Monoclinic La2Y3LuO9 from first principles

The starting structure is that of La2O3 (C2/m), with 1/2 of the La replaced by Y and 1/6 of the La replaced by Lu in one ordered arrangement.

Method
We optimised the atoms and lattice with plane-wave PBE in VASP, keeping the symmetry. We then ran r2SCAN (VASP) on the result. For comparison we relaxed it with the machine-learned potential SevenNet-0.

Computing times, on virtual CPUs of a shared server
Method | k-points | One run
PBE (VASP) | 7×7×3 | 3.8 min on 8 CPUs
r2SCAN (VASP) | 7×7×3 | 7.1 min on 12 CPUs
SevenNet-0 | n/a | under 1 s on 1 CPU
One run is the wall time to compute the 15-atom cell from scratch, at fixed geometry with those k-points, plus any analysis of its bands, orbitals and charges, which differs between methods.

Properties
Property | Method and value
Band gap (eV) | PBE gives 3.64, r2SCAN gives 4.11
Formation energy (eV/atom) | PBE gives −3.479, SevenNet-0 gives −3.509
Volume per atom (Å³) | PBE gives 14.81, SevenNet-0 gives 14.84
Bulk modulus (GPa) | SevenNet-0 gives 124
Harmonic-mean electron mass (m_e) | PBE gives 1.146, r2SCAN gives 1.185

In PBE the gap is indirect; the valence edge is mainly O p.

Stability
At 0 K, SevenNet-0 finds no imaginary vibration in a supercell of 30 atoms.

Structure
data_La2Y3LuO9
_symmetry_space_group_name_H-M 'Cm'
_symmetry_Int_Tables_number 8
_cell_length_a 14.322
_cell_length_b 3.583
_cell_length_c 8.802
_cell_angle_alpha 90
_cell_angle_beta 100.4
_cell_angle_gamma 90
loop_
_atom_site_label
_atom_site_fract_x
_atom_site_fract_y
_atom_site_fract_z
O1 0.8089 0 0.3447
O2 0.8704 0 0.7209
O3 0.4843 0 0.3576
O4 0.8163 0 0.0092
O5 0.1712 0 0.9711
O6 0.2031 0 0.6266
O7 0.5339 0 0.6703
O8 0.1351 0 0.2915
O9 0.503 0 0.0007
Y1 0.6894 0 0.1347
Y2 0.6313 0 0.4964
Y3 0.0292 0 0.8201
La1 0.3644 0 0.5121
La2 0.9619 0 0.1862
Lu1 0.2975 0 0.8579

La has 7 O at 2.33 to 2.80 Å; Lu has 6 O at 2.22 to 2.49 Å.